Relaxed structures: YNbO4

In YNbO4, one Nb atom in 4 was replaced by Na, V or In. All runs used one cell of 24 atoms, in which the atoms and the lattice relaxed.

YNbO4 (C2/c), relaxed in optPBE-vdW (VASP):
{"group": "C2/c", "cell": {"a": 7.149, "b": 11.095, "c": 5.136, "beta": 131.94}, "sites": [["Nb", "4e", 0, 0.3912, 0.75], ["O", "8f", 0.16, 0.29, 0.6603], ["O", "8f", 0.2489, 0.4669, 0.2003], ["Y", "4e", 0, 0.1281, 0.25]]}

Na substituting for Nb in YNbO4 (C2/c), 1 in 4, spin-polarized, relaxed in HSE06 (our DFT code):
24
Lattice="0.028 -5.5922 -3.5472 0.028 5.5922 -3.5472 7.7032 0 -0.3847" pbc="T T T"
O 5.228 -0.523 -6.745
Y 6.789 1.161 -6.544
O 0.647 -0.523 -5.958
O 2.832 -2.376 -4.778
O 6.52 3.129 -4.849
O 7.031 -2.463 -4.692
O 3.428 0.352 -4.74
Y 4.91 -1.374 -4.59
Nb 4.73 3.959 -4.626
Nb 1.117 -1.633 -4.53
O 6.398 0.434 -4.385
O 3.015 3.216 -4.378
O 1.418 -0.407 -3.224
Nb 6.761 1.602 -2.997
O 0.768 2.406 -2.895
Na 2.91 -3.867 -2.805
O 0.809 -2.96 -2.822
O 5.011 -2.96 -2.788
Y 2.91 1.415 -2.805
O 5.051 2.406 -2.715
O 4.401 -0.407 -2.385
O 7.125 0.434 -1.609
Y 0.909 -1.374 -1.019
O 2.392 0.352 -0.869

Na substituting for Nb in YNbO4 (C2/c), 1 in 4, spin-polarized, relaxed in PBEsol (our DFT code):
24
Lattice="-0.0045 -5.5385 -3.5508 -0.0045 5.5385 -3.5508 7.5128 0 -0.3155" pbc="T T T"
O 4.983 -0.454 -6.621
Y 6.566 1.22 -6.49
O 0.636 -0.454 -6.043
O 2.741 -2.592 -4.681
O 6.838 -2.286 -4.725
O 6.299 3.253 -4.704
Nb 1.195 -1.525 -4.558
O 2.817 -0.05 -4.595
Nb 4.428 4.014 -4.556
Y 4.717 -1.356 -4.529
O 6.182 0.525 -4.355
O 2.882 2.947 -4.433
O 1.212 -0.305 -3.095
O 0.757 -2.83 -2.867
Nb 6.57 1.668 -2.939
O 0.774 2.471 -2.902
Na 2.814 -4.092 -2.781
Y 2.814 1.391 -2.781
O 4.871 -2.83 -2.696
O 4.854 2.471 -2.661
O 4.415 -0.305 -2.467
O 6.959 0.525 -1.523
Y 0.911 -1.356 -1.034
O 2.811 -0.05 -0.967

Na substituting for Nb in YNbO4 (C2/c), 1 in 4, spin-polarized, relaxed in r2SCAN (our DFT code):
24
Lattice="0.0193 -5.5896 -3.5526 0.0193 5.5896 -3.5526 7.7047 0 -0.3662" pbc="T T T"
O 5.211 -0.51 -6.739
Y 6.775 1.182 -6.537
O 0.635 -0.51 -5.97
O 2.821 -2.392 -4.769
O 6.522 3.131 -4.834
O 7.009 -2.458 -4.688
O 3.374 0.324 -4.741
Y 4.887 -1.369 -4.584
Nb 4.721 3.962 -4.622
Nb 1.105 -1.628 -4.534
O 6.39 0.427 -4.383
O 3.006 3.197 -4.387
O 1.404 -0.389 -3.216
Nb 6.756 1.598 -2.985
O 0.767 2.415 -2.895
Na 2.904 -3.884 -2.802
O 0.819 -2.955 -2.816
O 4.989 -2.955 -2.788
Y 2.904 1.407 -2.802
O 5.041 2.415 -2.708
O 4.404 -0.389 -2.388
O 7.122 0.427 -1.587
Y 0.92 -1.369 -1.02
O 2.433 0.324 -0.863

Na substituting for Nb in YNbO4 (C2/c), 1 in 4, spin-polarized, relaxed in optPBE-vdW (VASP):
24
Lattice="0.0087 -5.6299 -3.5886 0.0087 5.6299 -3.5886 7.7487 0 -0.3469" pbc="T T T"
O 5.216 -0.508 -6.794
Y 6.795 1.21 -6.584
O 0.626 -0.508 -6.026
O 2.813 -2.425 -4.811
O 3.336 0.289 -4.752
O 6.552 3.172 -4.841
O 7.03 -2.458 -4.738
Nb 4.736 3.999 -4.659
Nb 1.097 -1.631 -4.573
Y 4.883 -1.374 -4.618
O 6.404 0.439 -4.412
O 3.02 3.205 -4.421
O 1.378 -0.377 -3.241
Nb 6.787 1.607 -2.995
O 0.762 2.431 -2.94
Na 2.912 -3.957 -2.822
O 0.812 -2.963 -2.827
O 5.012 -2.963 -2.816
Y 2.912 1.406 -2.822
O 5.063 2.431 -2.703
O 4.446 -0.377 -2.402
O 7.169 0.439 -1.578
Y 0.941 -1.374 -1.025
O 2.488 0.289 -0.891

V substituting for Nb in YNbO4 (C2/c), 1 in 4, relaxed in HSE06 (our DFT code):
24
Lattice="-0.0996 -5.5189 -3.6652 -0.0996 5.5189 -3.6652 7.2464 0 -0.1319" pbc="T T T"
O 4.712 -0.448 -6.748
V 2.543 1.378 -6.464
Y 6.166 1.351 -6.53
O 0.374 -0.448 -6.179
O 2.289 -2.27 -5
O 2.828 0.481 -5.017
O 5.938 3.136 -5.023
Y 4.381 -1.386 -4.68
Nb 0.75 -1.339 -4.603
Y 0.805 4.133 -4.582
O 6.494 -2.383 -4.371
O 5.969 0.36 -4.423
O 2.897 3.249 -4.262
O 4.05 -3.212 -3.095
O 0.539 2.331 -3.068
O 1.126 -0.391 -3.026
Nb 6.266 1.33 -2.864
Y 2.643 1.417 -2.798
O 4.16 -0.391 -2.571
O 1.236 -3.212 -2.502
O 4.747 2.331 -2.529
O 6.563 0.36 -1.306
Nb 4.536 -1.339 -0.994
O 2.458 0.481 -0.58

V substituting for Nb in YNbO4 (C2/c), 1 in 4, relaxed in PBEsol (our DFT code):
24
Lattice="-0.1382 -5.4733 -3.7129 -0.1382 5.4733 -3.7129 7.0985 0 -0.0533" pbc="T T T"
O 4.501 -0.416 -6.717
V 2.42 1.286 -6.518
Y 5.969 1.361 -6.544
O 0.339 -0.416 -6.318
O 2.167 -2.263 -5.031
O 2.649 0.429 -4.993
O 5.743 3.124 -5.033
Y 4.242 -1.389 -4.685
Nb 0.679 -1.228 -4.663
Y 0.736 4.084 -4.637
O 5.867 0.329 -4.468
O 6.334 -2.349 -4.343
O 2.812 3.21 -4.291
O 3.928 -3.202 -3.097
O 0.476 2.315 -3.118
O 1.01 -0.351 -2.996
Nb 6.108 1.237 -2.831
Y 2.558 1.419 -2.805
O 4.107 -0.351 -2.613
O 1.189 -3.202 -2.512
O 4.641 2.315 -2.491
O 6.348 0.329 -1.194
Nb 4.438 -1.228 -0.946
O 2.468 0.429 -0.617

V substituting for Nb in YNbO4 (C2/c), 1 in 4, relaxed in r2SCAN (our DFT code):
24
Lattice="-0.0943 -5.5187 -3.6657 -0.0943 5.5187 -3.6657 7.277 0 -0.1431" pbc="T T T"
O 4.735 -0.439 -6.754
Y 6.202 1.351 -6.54
O 0.392 -0.439 -6.183
O 2.319 -2.281 -4.997
O 2.847 0.476 -5.015
O 5.983 3.124 -5.021
Y 4.407 -1.384 -4.685
Nb 0.762 -1.352 -4.606
Y 0.815 4.134 -4.587
O 6.516 -2.395 -4.394
O 6.002 0.355 -4.434
O 2.903 3.238 -4.274
O 4.083 -3.2 -3.091
O 0.556 2.345 -3.056
O 1.135 -0.388 -3.027
Nb 6.297 1.343 -2.875
V 2.658 -4.134 -2.803
Y 2.658 1.413 -2.803
O 4.182 -0.388 -2.579
O 1.233 -3.2 -2.515
O 4.76 2.345 -2.55
O 6.591 0.355 -1.315
Nb 4.554 -1.352 -1
O 2.469 0.476 -0.591

V substituting for Nb in YNbO4 (C2/c), 1 in 4, relaxed in optPBE-vdW (VASP):
24
Lattice="-0.075 -5.5779 -3.6675 -0.075 5.5779 -3.6675 7.3891 0 -0.1844" pbc="T T T"
O 4.858 -0.452 -6.812
Y 6.334 1.36 -6.58
O 0.421 -0.452 -6.162
O 6.117 3.156 -5.055
O 2.405 -2.308 -5.016
O 2.947 0.493 -5.04
Y 4.505 -1.393 -4.715
Nb 4.544 4.161 -4.699
Nb 0.81 -1.417 -4.608
Y 0.85 4.185 -4.592
O 6.079 0.381 -4.454
O 6.626 -2.422 -4.437
O 2.95 3.27 -4.291
O 4.179 -3.225 -3.11
O 1.194 -0.411 -3.053
O 0.597 2.373 -3.056
Nb 6.409 1.398 -2.912
V 2.715 -4.151 -2.82
Y 2.715 1.42 -2.82
O 4.236 -0.411 -2.587
O 4.832 2.373 -2.584
O 1.25 -3.225 -2.53
O 6.739 0.381 -1.37
O 2.482 0.493 -0.6

In substituting for Nb in YNbO4 (C2/c), 1 in 4, spin-polarized, relaxed in HSE06 (our DFT code):
24
Lattice="-0.1403 -5.5064 -3.8409 -0.1403 5.5064 -3.8409 7.1005 0 -0.0535" pbc="T T T"
O 4.356 -0.345 -6.958
In 2.417 1.01 -6.742
O 0.478 -0.345 -6.525
O 5.598 3.207 -5.235
O 2.142 -2.334 -5.114
Y 4.292 -1.34 -4.87
O 2.564 0.259 -4.856
Nb 0.777 -1.145 -4.791
Y 0.682 4.166 -4.772
O 5.888 0.392 -4.675
O 6.477 -2.299 -4.461
O 2.832 3.173 -4.528
O 4.088 -3.092 -3.324
O 0.419 2.294 -3.268
O 0.845 -0.375 -3.034
Y 6.108 -4.11 -2.927
Nb 6.108 1.167 -2.927
Y 2.557 1.383 -2.901
O 4.27 -0.375 -2.767
O 1.027 -3.092 -2.477
O 4.696 2.294 -2.533
O 6.328 0.392 -1.18
Nb 4.338 -1.145 -1.011
O 2.551 0.259 -0.946

In substituting for Nb in YNbO4 (C2/c), 1 in 4, spin-polarized, relaxed in PBEsol (our DFT code):
24
Lattice="-0.0915 -5.4706 -3.7676 -0.0915 5.4706 -3.7676 7.1663 0 -0.1451" pbc="T T T"
O 4.53 -0.381 -6.906
In 2.527 1.217 -6.648
O 0.525 -0.381 -6.389
O 5.715 3.149 -5.166
O 2.296 -2.397 -5.033
Y 4.392 -1.355 -4.8
O 2.665 0.21 -4.847
Nb 0.911 -1.192 -4.73
O 5.944 0.379 -4.641
O 6.597 -2.322 -4.507
O 2.85 3.074 -4.495
O 4.253 -3.009 -3.21
O 0.483 2.331 -3.199
Y 6.202 -4.092 -2.953
O 0.927 -0.314 -3.025
Nb 6.202 1.219 -2.953
Y 2.619 1.347 -2.88
O 4.31 -0.314 -2.735
O 4.754 2.331 -2.561
O 0.984 -3.009 -2.55
O 6.46 0.379 -1.265
Y 0.846 -1.355 -0.961
Nb 4.326 -1.192 -1.03
O 2.573 0.21 -0.913

In substituting for Nb in YNbO4 (C2/c), 1 in 4, spin-polarized, relaxed in r2SCAN (our DFT code):
24
Lattice="-0.1112 -5.5083 -3.8117 -0.1112 5.5083 -3.8117 7.169 0 -0.1094" pbc="T T T"
O 4.469 -0.364 -6.957
In 2.494 1.123 -6.711
O 0.519 -0.364 -6.466
O 5.678 3.186 -5.232
O 2.249 -2.379 -5.079
O 2.642 0.239 -4.871
Y 4.377 -1.351 -4.85
Nb 0.867 -1.179 -4.771
O 5.945 0.39 -4.67
O 6.59 -2.322 -4.489
O 2.849 3.129 -4.532
O 4.2 -3.063 -3.275
O 0.459 2.327 -3.24
Y 6.189 -4.125 -2.954
O 0.91 -0.348 -3.041
Nb 6.189 1.209 -2.954
Y 2.605 1.369 -2.9
O 4.3 -0.348 -2.759
O 4.751 2.327 -2.559
O 1.01 -3.063 -2.524
O 6.434 0.39 -1.239
Nb 4.343 -1.179 -1.028
Y 0.833 -1.351 -0.95
O 2.568 0.239 -0.929

In substituting for Nb in YNbO4 (C2/c), 1 in 4, spin-polarized, relaxed in optPBE-vdW (VASP):
24
Lattice="-0.0779 -5.5722 -3.7901 -0.0779 5.5722 -3.7901 7.3319 0 -0.1767" pbc="T T T"
O 4.707 -0.413 -6.993
Y 6.279 1.39 -6.787
In 2.613 1.286 -6.699
O 0.519 -0.413 -6.405
O 5.853 3.236 -5.222
O 2.386 -2.453 -5.071
O 2.767 0.206 -4.919
Y 4.521 -1.364 -4.846
Nb 0.983 -1.247 -4.769
O 6.034 0.432 -4.665
O 6.784 -2.336 -4.562
O 2.918 3.119 -4.537
O 4.391 -3.087 -3.271
O 0.513 2.371 -3.233
O 1.012 -0.344 -3.075
Nb 6.357 1.3 -2.997
Y 2.691 1.349 -2.909
O 4.37 -0.344 -2.743
O 4.869 2.371 -2.584
O 0.992 -3.087 -2.547
O 6.68 0.432 -1.329
Y 0.861 -1.364 -0.971
Nb 4.399 -1.247 -1.049
O 2.615 0.206 -0.899
